Relaxed structures: In2GaAl3N6

In In2GaAl3N6, one Al atom in 9 was replaced by Si or Ge. All runs used one cell of 36 atoms, in which the atoms and the lattice relaxed.

In2GaAl3N6 (P31m), relaxed in PBE+D3(BJ) (CP2K):
{"group": "P31m", "cell": {"a": 5.661, "c": 5.345}, "sites": [["Al", "3c", 0, 0.3271, 0.9971], ["Ga", "1a", 0, 0, 0.4981], ["In", "2b", "1/3", "2/3", 0.4964], ["N", "1a", 0, 0, 0.1232], ["N", "2b", "1/3", "2/3", 0.0878], ["N", "3c", 0, 0.309, 0.6464]]}

Si substituting for Al in In2GaAl3N6 (P31m), 1 in 9, relaxed in PBE (Quantum ESPRESSO):
36
Lattice="-2.8371 -4.918 5.3833 5.6804 0 5.3865 -2.8371 4.918 5.3833" pbc="T T T"
N 0.012 0 0.688
Ga -0.004 0 2.711
N -0.875 -1.527 3.473
N -0.875 1.527 3.473
N 1.755 0 3.594
Al -0.92 -1.633 5.353
Si 1.858 0 5.36
Al -0.92 1.633 5.353
N 2.774 -1.528 5.834
N 2.774 1.528 5.834
N -0.002 -3.286 5.867
N -2.837 -1.644 5.852
N -2.837 1.644 5.852
N -0.002 3.286 5.867
N 0.124 0 6.014
In -2.836 -1.633 8.048
In -2.836 1.633 8.048
In 0.002 -3.286 8.065
In 2.839 -1.636 8.071
Ga 0.028 0 8.092
In 2.839 1.636 8.071
In 0.002 3.286 8.065
N 1.96 -3.399 8.861
N -0.87 -1.524 8.852
N -3.92 0 8.859
N 1.771 0 8.874
N -0.87 1.524 8.852
N 1.96 3.399 8.861
Al 1.927 -3.33 10.745
Al -0.949 -1.608 10.736
Al -3.815 0 10.742
Al -0.949 1.608 10.736
Al 1.927 3.33 10.745
Al 1.864 0 10.753
N 0.001 0 11.429
Ga 0.007 0 13.451

Si substituting for Al in In2GaAl3N6 (P31m), 1 in 9, relaxed in PBE+D3(BJ) (CP2K):
36
Lattice="-2.8226 -4.8941 5.3731 5.6536 0 5.3775 -2.8226 4.8941 5.3731" pbc="T T T"
N 0.009 0 0.69
Ga -0.02 0 2.709
N -0.872 -1.52 3.481
N -0.872 1.52 3.481
N 1.733 0 3.595
Al -0.918 -1.627 5.347
Si 1.847 0 5.349
Al -0.918 1.627 5.347
N -0.001 -3.271 5.849
N -2.825 -1.636 5.836
N 2.761 -1.523 5.816
N 2.761 1.523 5.816
N -2.825 1.636 5.836
N -0.001 3.271 5.849
N 0.119 0 6.002
In 0.003 -3.275 8.044
In -2.817 -1.626 8.03
In 2.824 -1.633 8.049
In -2.817 1.626 8.03
In 2.824 1.633 8.049
In 0.003 3.275 8.044
Ga 0.038 0 8.06
N -0.856 -1.511 8.844
N -0.856 1.511 8.844
N 1.956 -3.392 8.854
N -3.899 0 8.856
N 1.764 0 8.866
N 1.956 3.392 8.854
Al 1.919 -3.316 10.726
Al -0.941 -1.599 10.715
Al -3.798 0 10.726
Al 1.856 0 10.732
Al -0.941 1.599 10.715
Al 1.919 3.316 10.726
N 0.005 0 11.405
Ga 0.022 0 13.414

Ge substituting for Al in In2GaAl3N6 (P31m), 1 in 9, relaxed in PBE (Quantum ESPRESSO):
36
Lattice="-2.853 -4.9398 5.3934 5.7049 0 5.3928 -2.853 4.9398 5.3934" pbc="T T T"
N 0.005 0 0.67
Ga -0.017 0 2.691
N -0.874 -1.53 3.482
N 1.772 0 3.482
N -0.874 1.53 3.482
Al -0.947 -1.64 5.365
Ge 1.864 0 5.375
Al -0.947 1.64 5.365
N -0.003 -3.296 5.866
N -2.855 -1.648 5.864
N 2.848 -1.643 5.878
N -2.855 1.648 5.864
N 2.848 1.643 5.878
N -0.003 3.296 5.866
N -0.001 0 6.063
In 0.011 -3.278 8.061
In -2.854 -1.643 8.067
In 2.855 -1.648 8.103
Ga 0.001 0 8.12
In -2.854 1.643 8.067
In 2.855 1.648 8.103
In 0.011 3.278 8.061
N 1.965 -3.417 8.875
N -0.886 -1.534 8.874
N -3.94 0 8.871
N 1.767 0 8.878
N -0.886 1.534 8.874
N 1.965 3.417 8.875
Al 1.942 -3.328 10.762
Al -0.95 -1.597 10.76
Al -3.838 0 10.76
Al 1.864 0 10.769
Al -0.95 1.597 10.76
Al 1.942 3.328 10.762
N -0.003 0 11.451
Ga 0.002 0 13.479
